Computed properties of HfZrCl4F4 (P2)

HfZrCl4F4 was derived from HfZrCl8 (P2; itself made from HfCl4 by substitution) by replacing 50% of the Cl by Br in an ordered pattern, then replacing Br by F.

We optimised the atoms and lattice with plane-wave PBE+D3(BJ) in VASP, keeping the symmetry. We then ran the hybrid PBE0 (VASP) on the result. For comparison we relaxed it with the machine-learned potential SevenNet-l3i5+D3(BJ).

data_HfZrCl4F4
_symmetry_space_group_name_H-M 'P2'
_symmetry_Int_Tables_number 3
_cell_length_a 5.677
_cell_length_b 7.036
_cell_length_c 5.737
_cell_angle_alpha 90
_cell_angle_beta 101.18
_cell_angle_gamma 90
loop_
_atom_site_label
_atom_site_fract_x
_atom_site_fract_y
_atom_site_fract_z
Cl1 0.2892 0.6159 0.2258
F1 0.1869 0.8376 0.7168
Cl2 0.3009 0.1261 0.2193
F2 0.2211 0.4186 0.6507
Zr1 0 0.6676 0.5
Hf1 0.5 0.336 0.5

Property | PBE+D3(BJ) | PBE0 | SevenNet-l3i5+D3(BJ)
Band gap (eV) | 4.00 | 6.16 | n/a
Formation energy (eV/atom) | −2.771 | n/a | −2.770
Volume per atom (Å³) | 22.48 | n/a | 22.33
Mean static permittivity | 5.3 | n/a | n/a
Bulk modulus (GPa) | 10 | n/a | 10

In PBE+D3(BJ) the gap is nearly direct; the valence edge is mainly Cl p; the conduction edge is mainly Zr d. Local-orbital LDA in the program SIESTA disagrees on the volume per atom, giving 18.67 Å³.

At 0 K, PBE+D3(BJ) finds no imaginary vibration at the zone centre.

Computing times, on virtual CPUs of a shared server
Method | k-points | One run
PBE+D3(BJ) (VASP) | 4×4×4 | not given
GLLB-SC (GPAW) | 4×4×4 | 2.1 min on 2 CPUs
PBE0 (VASP) | 3×2×3 | not given
SevenNet-l3i5+D3(BJ) | n/a | under 1 s on 1 CPU
One run is the wall time to compute the 10-atom cell from scratch, at fixed geometry with those k-points, plus any analysis of its bands, orbitals and charges, which differs between methods.